Relaxed structures: SrAu4Sn

In SrAu4Sn, one Au atom in 16 was replaced by Li or Ni. All runs used one cell of 24 atoms, in which the atoms and the lattice relaxed.

SrAu4Sn (F-43m), relaxed in SG4 (VASP):
{"group": "F-43m", "cell": {"a": 7.93}, "sites": [["Au", "16e", 0.1249, 0.1249, 0.3751], ["Sn", "4d", 0.25, 0.25, 0.75], ["Sr", "4a", 0, 0, 0]]}

SrAu4Sn (F-43m), relaxed in r2SCAN+rVV10 (our DFT code):
{"group": "F-43m", "cell": {"a": 7.972}, "sites": [["Au", "16e", 0.125, 0.125, 0.375], ["Sn", "4d", 0.25, 0.25, 0.75], ["Sr", "4a", 0, 0, 0]]}

Li substituting for Au in SrAu4Sn (F-43m), 1 in 16, relaxed in r2SCAN (our DFT code):
{"group": "R3m", "cell": {"a": 11.324, "c": 13.822}, "sites": [["Au", "9b", 0.0833, 0.1667, 0.5292], ["Au", "9b", 0.1671, 0.0836, 0.2291], ["Au", "9b", 0.1723, 0.3445, 0.7083], ["Au", "18c", 0.0851, 0.418, 0.5378], ["Li", "3a", 0, 0, 0.3792], ["Sn", "3a", 0, 0, 0.7623], ["Sn", "9b", 0.1721, 0.3443, 0.0783], ["Sr", "3a", 0, 0, 0.0141], ["Sr", "9b", 0.1743, 0.3486, 0.3278]]}

Li substituting for Au in SrAu4Sn (F-43m), 1 in 16, relaxed in PBEsol (our DFT code):
{"group": "R3m", "cell": {"a": 11.219, "c": 13.623}, "sites": [["Au", "9b", 0.0829, 0.1658, 0.5342], ["Au", "9b", 0.1664, 0.0832, 0.2247], ["Au", "9b", 0.1719, 0.3438, 0.7087], ["Au", "18c", 0.084, 0.4169, 0.5383], ["Li", "3a", 0, 0, 0.3797], ["Sn", "3a", 0, 0, 0.7549], ["Sn", "9b", 0.1708, 0.3416, 0.0786], ["Sr", "3a", 0, 0, 0.0091], ["Sr", "9b", 0.172, 0.344, 0.3292]]}

Li substituting for Au in SrAu4Sn (F-43m), 1 in 16, relaxed in SG4 (VASP):
{"group": "R3m", "cell": {"a": 11.205, "c": 13.597}, "sites": [["Au", "9b", 0.0828, 0.1656, 0.5348], ["Au", "9b", 0.1662, 0.0831, 0.223], ["Au", "9b", 0.171, 0.342, 0.7089], ["Au", "18c", 0.0838, 0.4167, 0.539], ["Li", "3a", 0, 0, 0.3792], ["Sn", "3a", 0, 0, 0.7532], ["Sn", "9b", 0.1705, 0.3409, 0.0789], ["Sr", "3a", 0, 0, 0.0079], ["Sr", "9b", 0.1714, 0.3427, 0.3297]]}

Li substituting for Au in SrAu4Sn (F-43m), 1 in 16, relaxed in r2SCAN+rVV10 (our DFT code):
{"group": "R3m", "cell": {"a": 11.256, "c": 13.705}, "sites": [["Au", "9b", 0.0832, 0.1664, 0.5307], ["Au", "9b", 0.1668, 0.0834, 0.2275], ["Au", "9b", 0.172, 0.3441, 0.7085], ["Au", "18c", 0.0847, 0.4177, 0.5381], ["Li", "3a", 0, 0, 0.3793], ["Sn", "3a", 0, 0, 0.759], ["Sn", "9b", 0.1715, 0.343, 0.0786], ["Sr", "3a", 0, 0, 0.012], ["Sr", "9b", 0.1734, 0.3468, 0.3284]]}

Li substituting for Au in SrAu4Sn (F-43m), 1 in 16, relaxed in HSE06 (our DFT code):
{"group": "R3m", "cell": {"a": 11.323, "c": 13.814}, "sites": [["Au", "9b", 0.0828, 0.1657, 0.5321], ["Au", "9b", 0.1667, 0.0833, 0.2246], ["Au", "9b", 0.171, 0.3421, 0.7088], ["Au", "18c", 0.0848, 0.4178, 0.5387], ["Li", "3a", 0, 0, 0.3786], ["Sn", "3a", 0, 0, 0.7576], ["Sn", "9b", 0.1708, 0.3415, 0.0791], ["Sr", "3a", 0, 0, 0.0113], ["Sr", "9b", 0.1724, 0.3447, 0.3288]]}

Li substituting for Au in SrAu4Sn (F-43m), 1 in 16, relaxed in HISS (our DFT code):
{"group": "R3m", "cell": {"a": 11.304, "c": 13.786}, "sites": [["Au", "9b", 0.0828, 0.1656, 0.5328], ["Au", "9b", 0.1665, 0.0833, 0.2241], ["Au", "9b", 0.1711, 0.3422, 0.7088], ["Au", "18c", 0.0847, 0.4178, 0.5386], ["Li", "3a", 0, 0, 0.3788], ["Sn", "3a", 0, 0, 0.7574], ["Sn", "9b", 0.1706, 0.3413, 0.079], ["Sr", "3a", 0, 0, 0.011], ["Sr", "9b", 0.1722, 0.3443, 0.329]]}

Ni substituting for Au in SrAu4Sn (F-43m), 1 in 16, spin-polarized, relaxed in r2SCAN (our DFT code):
{"group": "R3m", "cell": {"a": 11.329, "c": 13.793}, "sites": [["Au", "9b", 0.0852, 0.1705, 0.5214], ["Au", "9b", 0.1689, 0.0844, 0.2307], ["Au", "9b", 0.1693, 0.3386, 0.7086], ["Au", "18c", 0.0003, 0.2465, 0.8735], ["Ni", "3a", 0, 0, 0.3773], ["Sn", "3a", 0, 0, 0.7651], ["Sn", "9b", 0.1746, 0.3492, 0.0788], ["Sr", "3a", 0, 0, 0.0182], ["Sr", "9b", 0.1755, 0.351, 0.3266]]}

Ni substituting for Au in SrAu4Sn (F-43m), 1 in 16, spin-polarized, relaxed in PBEsol (our DFT code):
{"group": "R3m", "cell": {"a": 11.206, "c": 13.607}, "sites": [["Au", "9b", 0.084, 0.1681, 0.5279], ["Au", "9b", 0.1676, 0.0838, 0.2258], ["Au", "9b", 0.1695, 0.3389, 0.709], ["Au", "18c", 0.0001, 0.2476, 0.8736], ["Ni", "3a", 0, 0, 0.3775], ["Sn", "3a", 0, 0, 0.7583], ["Sn", "9b", 0.1743, 0.3486, 0.0786], ["Sr", "3a", 0, 0, 0.0133], ["Sr", "9b", 0.1727, 0.3454, 0.3285]]}

Ni substituting for Au in SrAu4Sn (F-43m), 1 in 16, spin-polarized, relaxed in r2SCAN+rVV10 (our DFT code):
{"group": "R3m", "cell": {"a": 11.261, "c": 13.665}, "sites": [["Au", "9b", 0.0846, 0.1693, 0.5245], ["Au", "9b", 0.1684, 0.0842, 0.229], ["Au", "9b", 0.1694, 0.3388, 0.7086], ["Au", "18c", 0.0002, 0.247, 0.8733], ["Ni", "3a", 0, 0, 0.3778], ["Sn", "3a", 0, 0, 0.7613], ["Sn", "9b", 0.1736, 0.3473, 0.0789], ["Sr", "3a", 0, 0, 0.0159], ["Sr", "9b", 0.1741, 0.3483, 0.3274]]}
